Relaxed structures: FeCoPt

Biaxial strain was applied to FeCoPt in the (100) plane. Positive strain is tensile. Indices refer to the conventional cell of the ordered crystal (C2/m). The atoms and the rest of the lattice relaxed, so that the only stress is the imposed one.

FeCoPt (C2/m), spin-polarized, relaxed in LDA (SIESTA):
{"group": "C2/m", "cell": {"a": 8.478, "b": 2.617, "c": 7.201, "beta": 114.43}, "sites": [["Co", "2a", 0, 0, 0], ["Co", "2c", 0, 0, 0.5], ["Fe", "4i", 0.1661, 0.5, 0.342], ["Pt", "4i", 0.1626, 0.5, 0.8217]]}

FeCoPt (C2/m), +1% biaxial strain in the (100) plane, spin-polarized, relaxed in PBEsol (GPAW):
{"group": "C2/m", "cell": {"a": 8.557, "b": 2.668, "c": 7.388, "beta": 115.06}, "sites": [["Co", "2a", 0, 0, 0], ["Co", "2c", 0, 0, 0.5], ["Fe", "4i", 0.1678, 0.5, 0.3399], ["Pt", "4i", 0.162, 0.5, 0.8234]]}

FeCoPt (C2/m), +1% biaxial strain in the (100) plane, spin-polarized, relaxed in LDA (SIESTA):
{"group": "C2/m", "cell": {"a": 8.442, "b": 2.643, "c": 7.277, "beta": 114.9}, "sites": [["Co", "2a", 0, 0, 0], ["Co", "2c", 0, 0, 0.5], ["Fe", "4i", 0.168, 0.5, 0.3423], ["Pt", "4i", 0.162, 0.5, 0.8221]]}

FeCoPt (C2/m), +2% biaxial strain in the (100) plane, spin-polarized, relaxed in PBEsol (GPAW):
{"group": "C2/m", "cell": {"a": 8.524, "b": 2.694, "c": 7.461, "beta": 115.51}, "sites": [["Co", "2a", 0, 0, 0], ["Co", "2c", 0, 0, 0.5], ["Fe", "4i", 0.1695, 0.5, 0.3401], ["Pt", "4i", 0.1615, 0.5, 0.8238]]}

FeCoPt (C2/m), +2% biaxial strain in the (100) plane, spin-polarized, relaxed in LDA (SIESTA):
{"group": "C2/m", "cell": {"a": 8.407, "b": 2.669, "c": 7.349, "beta": 115.36}, "sites": [["Co", "2a", 0, 0, 0], ["Co", "2c", 0, 0, 0.5], ["Fe", "4i", 0.1698, 0.5, 0.3425], ["Pt", "4i", 0.1614, 0.5, 0.8225]]}

FeCoPt (C2/m), +3% biaxial strain in the (100) plane, spin-polarized, relaxed in PBEsol (GPAW):
{"group": "C2/m", "cell": {"a": 8.496, "b": 2.721, "c": 7.534, "beta": 115.96}, "sites": [["Co", "2a", 0, 0, 0], ["Co", "2c", 0, 0, 0.5], ["Fe", "4i", 0.1713, 0.5, 0.3403], ["Pt", "4i", 0.1609, 0.5, 0.8242]]}

FeCoPt (C2/m), +3% biaxial strain in the (100) plane, spin-polarized, relaxed in LDA (SIESTA):
{"group": "C2/m", "cell": {"a": 8.375, "b": 2.695, "c": 7.421, "beta": 115.79}, "sites": [["Co", "2a", 0, 0, 0], ["Co", "2c", 0, 0, 0.5], ["Fe", "4i", 0.1716, 0.5, 0.3429], ["Pt", "4i", 0.1609, 0.5, 0.8229]]}

FeCoPt (C2/m), +3% biaxial strain in the (100) plane, other dimensions held, spin-polarized, relaxed in PBEsol (GPAW):
{"group": "C2/m", "cell": {"a": 8.641, "b": 2.721, "c": 7.534, "beta": 115.25}, "sites": [["Co", "2a", 0, 0, 0], ["Co", "2c", 0, 0, 0.5], ["Fe", "4i", 0.169, 0.5, 0.3391], ["Pt", "4i", 0.1613, 0.5, 0.8239]]}

FeCoPt (C2/m), +3% biaxial strain in the (100) plane, other dimensions held, spin-polarized, relaxed in LDA (SIESTA):
{"group": "C2/m", "cell": {"a": 8.523, "b": 2.695, "c": 7.421, "beta": 115.1}, "sites": [["Co", "2a", 0, 0, 0], ["Co", "2c", 0, 0, 0.5], ["Fe", "4i", 0.1692, 0.5, 0.3415], ["Pt", "4i", 0.1613, 0.5, 0.8226]]}
